NaMg2AlS4 (I-42m)

The starting structure is a calculated one from the Alexandria database (agm004852039).

How was it computed?
We optimised the atoms and lattice with plane-wave r2SCAN in VASP, keeping the symmetry. We then ran the hybrid HSE06 (VASP) on the result.

Computing times, on virtual CPUs of a shared AMD EPYC server
Method | k-points | One run
r2SCAN (VASP) | 6×6×6 | not given
r2SCAN+D4 (VASP) | 6×6×6 | not given
TASK (GPAW) | 6×6×6 | 2.3 min on 2 CPUs
HSE06 (VASP) | 4×4×4 | not given
HSE12s (VASP) | 4×4×4 | not given
One run is the wall time to compute the 8-atom cell from scratch, at fixed geometry with those k-points, plus any analysis of its bands, orbitals and charges, which differs between methods.

The formation energy's elemental references include the S8 molecule. For the thermal conductivity, force constants were fitted to randomly displaced supercells, with k-meshes of their own, for the phonons' Boltzmann equation with three-phonon, four-phonon and isotope scattering. The crystal is perfect, ordered and at its 0 K volume, and conduction and scattering by electrons are left out. With r2SCAN or PBEsol, half of about 90 measured crystals came within a fifth and nine in ten within a factor of 2, not counting the softest and most anharmonic, for which no value is given. Where no program gave Born charges under r2SCAN, PBEsol's were used, which in eleven tests changed a value by up to 4%. A learned potential lacks long-range dipole forces, and is typically 10 to 25% from DFT.

Where are the atoms?
The crystal is tetragonal (I-42m). Its primitive cell in POSCAR format:
NaMg2AlS4
1.0
-2.9848 2.9848 5.0671
2.9848 -2.9848 5.0671
2.9848 2.9848 -5.0671
Na Mg Al S
1 2 1 4
Direct
0 0 0
0.25 0.75 0.5
0.75 0.25 0.5
0.5 0.5 0
0.1542 0.5907 0
0.4093 0.4093 0.5634
0.5907 0.1542 0
0.8458 0.8458 0.4366

What does the calculation predict?
Method | Band gap (eV) | Formation energy (eV/atom) | Volume per atom (Å³) | Mean lattice thermal conductivity at 300 K (W/(m K))
r2SCAN | 4.06 | −1.530 | 22.57 | 7.72
HSE06 | 4.51 | n/a | n/a | n/a

In r2SCAN the valence edge is mainly S p; the conduction edge is mainly S s and Mg s. PBEsol in the program VASP disagrees on the mean lattice thermal conductivity at 300 K, giving 5.23 W/(m K).

What is known of its stability?
At 0 K, PBEsol in the program VASP finds no imaginary vibration at the zone centre.